Computed properties of TaGaF3 (Pm-3m)

This crystal was modelled from VGaF3 (Pm-3m) by replacing V by Ta.

Method
Structure relaxed by r2SCAN in our DFT code. Also run on that structure: the hybrid HSE06 (our DFT code). Relaxed separately: PBEsol (our DFT code) and the machine-learned potential SevenNet-l3i5.

Computing times, on virtual CPUs of a shared AMD EPYC server
Method | k-points | One run
r2SCAN (our DFT code) | 7×7×7 | 22 s on 1 CPU
r2SCAN (VASP) | 7×7×7 | not given
PBEsol (our DFT code) | 7×7×7 | 16 s on 1 CPU
MS1 (VASP) | 7×7×7 | not given
r2SCAN (our DFT code, second run) | 7×7×7 | 15 s on 1 CPU
HSE06 (our DFT code) | 7×7×7 | 36 s on 8 CPUs
SevenNet-l3i5 | n/a | under 1 s on 1 CPU
One run is the wall time to compute the 10-atom cell from scratch, at fixed geometry with those k-points, plus any analysis of its bands, orbitals and charges, which differs between methods.

A machine-learned potential finds that this structure, once disturbed, distorts and gains at least 404 meV per atom. HSE06 tends to make a metal's bands too wide and its moments too large, so a GGA is often nearer to measurement. The density of states is a broadened average over interpolated bands, and can be 20% or more from the value at the Fermi level itself. A review of the runs doubts the band gap, density of states and formation energy from r2SCAN (our DFT code), PBEsol (our DFT code), MS1 (VASP), r2SCAN (our DFT code, second run) and HSE06 (our DFT code), as a missing or small moment may come from starting with too little spin, or none.

Structure
The crystal is cubic (Pm-3m). Its 10-atom cell in POSCAR format:
TaGaF3
1.0
-5.9576 0 0
-2.9788 2.9788 4.2126
-2.9788 2.9788 -4.2126
F Ta Ga
6 2 2
Direct
0.5 0 0.5
0 0.5 0
0.5 0 0
0.5 0.5 0
0 0 0.5
0.5 0.5 0.5
0.5 0.25 0.75
0.5 0.75 0.25
0 0 0
0 0.5 0.5

Stability
At 0 K, PBEsol finds it unstable against strain.

Properties
Formation energy (eV/atom): r2SCAN gives −1.549, PBEsol gives −1.429
Volume per atom (Å³): r2SCAN gives 14.95, PBEsol gives 14.65, SevenNet-l3i5 gives 16.00
Density of states within 0.4 eV of E_F (states/eV per atom): r2SCAN gives 1.06, HSE06 gives 0.90, PBEsol gives 1.01

It has no band gap in r2SCAN, and the states at the Fermi level are mainly Ta d. It has none in HSE06 either.